Monoclinic FePO3 from first principles

This crystal was modelled from MnPS3 (C2/m) by replacing Mn by Fe, then replacing S by O.

VASP relaxed the cell in rev-vdW-DF2, with PBE PAW potentials (O, P, Fe), a 520 eV cutoff, Gaussian smearing of 0.1 eV.

Computing times, on virtual CPUs of a shared server
Method | k-points | One run
rev-vdW-DF2 (VASP) | 7×7×5 | 2.5 min on 12 CPUs
One run is the wall time to compute the 10-atom cell from scratch, at fixed geometry with those k-points, plus any analysis of its bands, orbitals and charges, which differs between methods.

The formation energy's elemental references include orthorhombic P. Bulk FePO3 was computed with one antiparallel order, which can lower its symmetry. At its relaxed geometry under rev-vdW-DF2, the parallel order ends about 225 meV per magnetic atom lower, so the moment, gap and stability given are not the ground state's.

{"space_group": "C2/m (No. 12)", "abc_angstrom": [4.976, 8.73, 5.416], "angles": [90, 105.63, 90], "sites": [["P", "4i", 0.0723, 0, 0.2004], ["O", "8j", 0.25, 0.1511, 0.2476], ["O", "4i", 0.2078, 0, 0.7265], ["Fe", "4g", 0, 0.3285, 0]]}

Fe has 6 O at 2.07 to 2.32 Å; P has 3 O at 1.55 to 1.57 Å.

Band gap (eV): rev-vdW-DF2 gives 0.32
Formation energy (eV/atom): rev-vdW-DF2 gives −1.511
Volume per atom (Å³): rev-vdW-DF2 gives 11.33

In rev-vdW-DF2 the gap is nearly direct; the valence edge is mainly Fe d; the conduction edge is mainly Fe d.